Monoclinic MgMn9Zn2O16 from first principles

The starting structure is that of Mn9Zn3O16 (P-4m2), with the Zn on one of its sites replaced by Mg.

Method
VASP relaxed the atoms and the lattice in PBE+U, with PBE PAW potentials (O, Mg, Mn_pv, Zn), a 520 eV cutoff, Gaussian smearing of 0.05 eV, U = 3.9 eV on Mn d and 4×4×3 k-points along the computed cell's own vectors. r2SCAN was run once at that geometry, with no U, from the same starting spins. The spins are collinear and spin–orbit coupling is left out, so no moment has an orbital part. An atom's moment is the part within a sphere round it, so the atoms' moments needn't add up to the cell's. In a test, such moments on V to Ni lay typically 0.2 to 0.4 μB from measured ordered moments. In a test, a search of spin orders like the one below ended with antiparallel spins for three in four known antiferromagnets, and with parallel ones for seven in eight ferromagnets.

Computing times, on virtual CPUs of a shared Intel Xeon server
Method | k-points | Work | Runs | Total CPU time
PBE+U (VASP) | 4×4×3 | 1 cell of 28 atoms, relaxed | 6 | 3.1 h
r2SCAN (VASP) | 4×4×3 | 1 cell of 28 atoms, fixed geometry | 1 | 65 min
A total includes any relaxation, mostly from another method's geometry, and further runs for band edges, spin states, other properties or references, whose cells and meshes can differ.

The relaxed crystal lies within 0.1 Å of the higher symmetry C222. In a test of crystals so near a higher symmetry, about one in twenty had stopped over 1 meV per atom short of its minimum. The PBE+U formation energy is against the pure elements, each relaxed by the same method but with no U on Mn. It includes the fitted corrections of Wang et al. (2021) that the Materials Project uses: −0.687 eV for each O and −1.668 eV for each Mn. In a test on known compounds, such values lay typically 0.05 eV per atom from measured enthalpies, and over 0.18 in one case of ten. It doesn't show whether the crystal is stable against other compounds.

Results
Property | Method and value
Net spin moment of the 28-atom cell | PBE+U gives 5.00 μB, r2SCAN gives 5.00 μB
Formation energy | PBE+U gives −2.092 eV/atom
Volume | PBE+U gives 11.44 Å³ per atom

In PBE+U the state given has antiparallel spins that don't cancel, and a gap at the computed k-points. Its spins started with sizes of 5 μB on Mn. The crystal was first relaxed from a start with parallel spins, and two other patterns of signs were then tried at that geometry. The lower lay 32 meV per atom of Mn below the first state, so it was relaxed in its turn and is the one given. The first had parallel spins, with a net moment of 37.00 μB for this cell. An order that wasn't tried may lie lower. The relaxation kept the symmetry of the atoms and their starting spins. Any distortions of under 0.02 Å were then averaged out. The crystal started in the space group P-4m2 and ended in C2. That change may belong to this one state at 0 K, and need not be seen in a sample.

Structure
The crystal is monoclinic (C2). Its 28-atom cell in POSCAR format:
MgMn9Zn2O16
1.0
5.8194 -0.0253 -0.002
-0.0253 5.8194 0.002
-0.0032 0.0032 9.4548
O Mg Mn Zn
16 1 9 2
Direct
0.9993 0.2274 0.1201
0.5009 0.7259 0.6199
0.779 0.4986 0.8648
0.2736 0.9996 0.3722
0.2233 0.5007 0.865
0.7259 0.0008 0.3724
0.9975 0.7736 0.1201
0.4993 0.2739 0.6202
0.9996 0.2736 0.6278
0.4986 0.779 0.1352
0.2274 0.9993 0.8799
0.7259 0.5009 0.3801
0.7736 0.9975 0.8799
0.2739 0.4993 0.3798
0.0008 0.7259 0.6276
0.5007 0.2233 0.135
0 0 0.5
0.0009 0.248 0.8713
0.4998 0.7512 0.3758
0.7512 0.4998 0.6242
0.248 0.0009 0.1287
0.7496 0.0008 0.1277
0.2491 0.4999 0.6246
0.0008 0.7496 0.8723
0.4999 0.2491 0.3754
0.5014 0.5014 0
0.5005 0.9994 0.7495
0.9994 0.5005 0.2505

Spin moments in μB, in the same order of atoms:
PBE+U: 0.04 0.04 0.04 0.04 −0.03 −0.04 −0.03 −0.04 0.04 0.04 0.04 0.04 −0.03 −0.04 −0.04 −0.03 0.00 3.88 3.85 3.85 3.88 −3.82 −3.84 −3.82 −3.84 4.56 0.00 0.00
r2SCAN: 0.05 0.05 0.06 0.05 −0.03 −0.05 −0.04 −0.05 0.05 0.06 0.05 0.05 −0.04 −0.05 −0.05 −0.03 0.00 3.76 3.72 3.72 3.76 −3.68 −3.71 −3.68 −3.71 4.42 0.00 0.00